Relaxed structures: FeCo2Ga4

In FeCo2Ga4, a fraction x of the Fe atoms was replaced by Ru. Every composition used one cell of 14 atoms with 2 of these sites, and the atoms and the lattice relaxed.

FeCo2Ga4 (I4/mmm), spin-polarized, relaxed in r2SCAN (VASP) (doubtful):
{"group": "I4/mmm", "cell": {"a": 5.672, "c": 5.763}, "sites": [["Co", "4c", 0, 0.5, 0], ["Fe", "2a", 0, 0, 0], ["Ga", "8f", 0.25, 0.25, 0.25]]}

FeCo2Ga4 (I4/mmm), spin-polarized, relaxed in PBEsol (GPAW):
{"group": "I4/mmm", "cell": {"a": 5.631, "c": 5.743}, "sites": [["Co", "4c", 0, 0.5, 0], ["Fe", "2a", 0, 0, 0], ["Ga", "8f", 0.25, 0.25, 0.25]]}

FeRuCo4Ga8 (P4/mmm), spin-polarized, relaxed in PBEsol (GPAW):
{"group": "P4/mmm", "cell": {"a": 5.696, "c": 5.743}, "sites": [["Co", "2e", 0, 0.5, 0.5], ["Co", "2f", 0, 0.5, 0], ["Fe", "1d", 0.5, 0.5, 0.5], ["Ga", "8r", 0.2553, 0.2553, 0.2512], ["Ru", "1a", 0, 0, 0]]}

RuCo2Ga4 (I4/mmm), spin-polarized, relaxed in r2SCAN (VASP):
{"group": "I4/mmm", "cell": {"a": 5.739, "c": 5.823}, "sites": [["Co", "4c", 0, 0.5, 0], ["Ga", "8f", 0.25, 0.25, 0.25], ["Ru", "2a", 0, 0, 0]]}

RuCo2Ga4 (I4/mmm), spin-polarized, relaxed in PBEsol (GPAW):
{"group": "I4/mmm", "cell": {"a": 5.752, "c": 5.782}, "sites": [["Co", "4c", 0, 0.5, 0], ["Ga", "8f", 0.25, 0.25, 0.25], ["Ru", "2a", 0, 0, 0]]}
